Relaxed structures: K2PbSnAs2

In K2PbSnAs2, every As atom was replaced by P, Sb or Bi. Each began in the structure of K2PbSnAs2, and the atoms and the lattice relaxed within its symmetry.

K2PbSnAs2 (P3m1), relaxed in LDA (GPAW):
{"group": "P3m1", "cell": {"a": 4.124, "c": 12.259}, "sites": [["As", "1b", "1/3", "2/3", 0.3258], ["As", "1c", "2/3", "1/3", 0.8291], ["K", "1b", "1/3", "2/3", 0.0008], ["K", "1c", "2/3", "1/3", 0.4994], ["Pb", "1a", 0, 0, 0.7166], ["Sn", "1a", 0, 0, 0.2196]]}

K2PbSnAs2 (P3m1), relaxed in LAK (VASP):
{"group": "P3m1", "cell": {"a": 4.298, "c": 12.722}, "sites": [["As", "1b", "1/3", "2/3", 0.3252], ["As", "1c", "2/3", "1/3", 0.8281], ["K", "1b", "1/3", "2/3", 0.9991], ["K", "1c", "2/3", "1/3", 0.4981], ["Pb", "1a", 0, 0, 0.7183], ["Sn", "1a", 0, 0, 0.2225]]}

K2PbSnP2 (P3m1), relaxed in PBEsol (our DFT code):
{"group": "P3m1", "cell": {"a": 4.042, "c": 12.582}, "sites": [["K", "1b", "1/3", "2/3", 0.9968], ["K", "1c", "2/3", "1/3", 0.4948], ["P", "1b", "1/3", "2/3", 0.3247], ["P", "1c", "2/3", "1/3", 0.8286], ["Pb", "1a", 0, 0, 0.7218], ["Sn", "1a", 0, 0, 0.2246]]}

K2PbSnP2 (P3m1), relaxed in LDA (GPAW):
{"group": "P3m1", "cell": {"a": 3.994, "c": 12.272}, "sites": [["K", "1b", "1/3", "2/3", 0.9978], ["K", "1c", "2/3", "1/3", 0.4963], ["P", "1b", "1/3", "2/3", 0.3253], ["P", "1c", "2/3", "1/3", 0.8288], ["Pb", "1a", 0, 0, 0.72], ["Sn", "1a", 0, 0, 0.2232]]}

K2PbSnP2 (P3m1), relaxed in LAK (VASP):
{"group": "P3m1", "cell": {"a": 4.147, "c": 12.714}, "sites": [["K", "1b", "1/3", "2/3", 0.9952], ["K", "1c", "2/3", "1/3", 0.4938], ["P", "1b", "1/3", "2/3", 0.3247], ["P", "1c", "2/3", "1/3", 0.8289], ["Pb", "1a", 0, 0, 0.7224], ["Sn", "1a", 0, 0, 0.2263]]}

K2PbSnSb2 (P3m1), relaxed in PBEsol (our DFT code):
{"group": "P3m1", "cell": {"a": 4.439, "c": 12.835}, "sites": [["K", "1b", "1/3", "2/3", 0.0095], ["K", "1c", "2/3", "1/3", 0.5082], ["Pb", "1a", 0, 0, 0.7108], ["Sb", "1b", "1/3", "2/3", 0.3231], ["Sb", "1c", "2/3", "1/3", 0.826], ["Sn", "1a", 0, 0, 0.2137]]}

K2PbSnSb2 (P3m1), relaxed in LDA (GPAW):
{"group": "P3m1", "cell": {"a": 4.378, "c": 12.48}, "sites": [["K", "1b", "1/3", "2/3", 0.0101], ["K", "1c", "2/3", "1/3", 0.5091], ["Pb", "1a", 0, 0, 0.709], ["Sb", "1b", "1/3", "2/3", 0.3242], ["Sb", "1c", "2/3", "1/3", 0.8266], ["Sn", "1a", 0, 0, 0.2122]]}

K2PbSnSb2 (P3m1), relaxed in LAK (VASP):
{"group": "P3m1", "cell": {"a": 4.594, "c": 12.968}, "sites": [["K", "1b", "1/3", "2/3", 0.0088], ["K", "1c", "2/3", "1/3", 0.5086], ["Pb", "1a", 0, 0, 0.7102], ["Sb", "1b", "1/3", "2/3", 0.3236], ["Sb", "1c", "2/3", "1/3", 0.8254], ["Sn", "1a", 0, 0, 0.2148]]}

K2PbSnBi2 (P3m1), relaxed in LDA (GPAW):
{"group": "P3m1", "cell": {"a": 4.492, "c": 12.438}, "sites": [["Bi", "1b", "1/3", "2/3", 0.3249], ["Bi", "1c", "2/3", "1/3", 0.8271], ["K", "1b", "1/3", "2/3", 0.0127], ["K", "1c", "2/3", "1/3", 0.5118], ["Pb", "1a", 0, 0, 0.7059], ["Sn", "1a", 0, 0, 0.2089]]}

K2PbSnBi2 (P3m1), relaxed in LAK (VASP):
{"group": "P3m1", "cell": {"a": 4.741, "c": 12.909}, "sites": [["Bi", "1b", "1/3", "2/3", 0.3244], ["Bi", "1c", "2/3", "1/3", 0.8259], ["K", "1b", "1/3", "2/3", 0.012], ["K", "1c", "2/3", "1/3", 0.5113], ["Pb", "1a", 0, 0, 0.7066], ["Sn", "1a", 0, 0, 0.2109]]}

K2PbSnSb2 (P3m1), held on the lattice of K2PbSnAs2, relaxed in r2SCAN (our DFT code):
{"group": "P3m1", "cell": {"a": 4.212, "c": 12.683}, "sites": [["K", "1b", "1/3", "2/3", 0.0121], ["K", "1c", "2/3", "1/3", 0.5107], ["Pb", "1a", 0, 0, 0.7057], ["Sb", "1b", "1/3", "2/3", 0.3252], ["Sb", "1c", "2/3", "1/3", 0.8275], ["Sn", "1a", 0, 0, 0.2102]]}

K2PbSnSb2 (P3m1), held on the lattice of K2PbSnAs2, relaxed in PBEsol (our DFT code):
{"group": "P3m1", "cell": {"a": 4.178, "c": 12.587}, "sites": [["K", "1b", "1/3", "2/3", 0.0121], ["K", "1c", "2/3", "1/3", 0.5101], ["Pb", "1a", 0, 0, 0.7053], ["Sb", "1b", "1/3", "2/3", 0.3259], ["Sb", "1c", "2/3", "1/3", 0.8288], ["Sn", "1a", 0, 0, 0.2091]]}

K2PbSnSb2 (P3m1), held on the lattice of K2PbSnAs2, relaxed in LDA (GPAW):
{"group": "P3m1", "cell": {"a": 4.124, "c": 12.259}, "sites": [["K", "1b", "1/3", "2/3", 0.0123], ["K", "1c", "2/3", "1/3", 0.5106], ["Pb", "1a", 0, 0, 0.704], ["Sb", "1b", "1/3", "2/3", 0.3269], ["Sb", "1c", "2/3", "1/3", 0.8296], ["Sn", "1a", 0, 0, 0.2078]]}

K2PbSnSb2 (P3m1), held on the lattice of K2PbSnAs2, relaxed in LAK (VASP):
{"group": "P3m1", "cell": {"a": 4.298, "c": 12.723}, "sites": [["K", "1b", "1/3", "2/3", 0.0118], ["K", "1c", "2/3", "1/3", 0.5107], ["Pb", "1a", 0, 0, 0.7048], ["Sb", "1b", "1/3", "2/3", 0.3259], ["Sb", "1c", "2/3", "1/3", 0.828], ["Sn", "1a", 0, 0, 0.2102]]}
